Relaxed structures: C

In pure C, one C atom in 54 was replaced by Li, B or Si. All runs used one cell of 54 atoms, in which the atoms and the lattice relaxed.

Li substituting for C in C (Fd-3m), 1 in 54, spin-polarized, relaxed in PBEsol (Quantum ESPRESSO):
{"group": "R3m", "cell": {"a": 7.598, "c": 18.475}, "sites": [["C", "3a", 0, 0, 0.0855], ["C", "3a", 0, 0, 0.3326], ["C", "3a", 0, 0, 0.4159], ["C", "3a", 0, 0, 0.666], ["C", "3a", 0, 0, 0.7495], ["C", "9b", 0.0743, 0.5372, 0.6359], ["C", "9b", 0.1086, 0.5543, 0.5551], ["C", "9b", 0.1105, 0.5553, 0.3047], ["C", "9b", 0.111, 0.222, 0.5549], ["C", "9b", 0.111, 0.2221, 0.2208], ["C", "9b", 0.111, 0.2221, 0.3046], ["C", "9b", 0.2202, 0.1101, 0.1086], ["C", "9b", 0.2205, 0.1103, 0.1924], ["C", "9b", 0.2219, 0.4437, 0.5276], ["C", "9b", 0.2221, 0.111, 0.5269], ["C", "9b", 0.2221, 0.1111, 0.4436], ["C", "9b", 0.2222, 0.4444, 0.4439], ["C", "18c", 0.0001, 0.3329, 0.4158], ["C", "18c", 0.0011, 0.332, 0.3326], ["Li", "3a", 0, 0, 0.9746]]}

B substituting for C in C (Fd-3m), 1 in 54, spin-polarized, relaxed in PBEsol (Quantum ESPRESSO):
{"group": "F-43m", "cell": {"a": 10.682}, "sites": [["B", "4a", 0, 0, 0], ["C", "4c", 0.25, 0.25, 0.25], ["C", "16e", 0.0833, 0.0833, 0.5833], ["C", "16e", 0.0855, 0.0855, 0.9145], ["C", "16e", 0.1666, 0.1666, 0.3334], ["C", "16e", 0.1667, 0.1667, 0.6667], ["C", "24f", 0, 0, 0.3332], ["C", "24g", 0.0831, 0.25, 0.75], ["C", "48h", 0.0006, 0.1668, 0.8332], ["C", "48h", 0.0832, 0.0832, 0.2499]]}

Si substituting for C in C (Fd-3m), 1 in 54, relaxed in PBEsol (Quantum ESPRESSO):
{"group": "F-43m", "cell": {"a": 10.768}, "sites": [["C", "4c", 0.25, 0.25, 0.25], ["C", "16e", 0.0833, 0.0833, 0.5833], ["C", "16e", 0.0925, 0.0925, 0.9075], ["C", "16e", 0.1665, 0.1665, 0.6665], ["C", "16e", 0.1666, 0.1666, 0.3334], ["C", "24f", 0, 0, 0.3336], ["C", "24g", 0.0826, 0.25, 0.75], ["C", "48h", 0.0011, 0.1687, 0.8313], ["C", "48h", 0.0832, 0.0832, 0.2504], ["Si", "4a", 0, 0, 0]]}
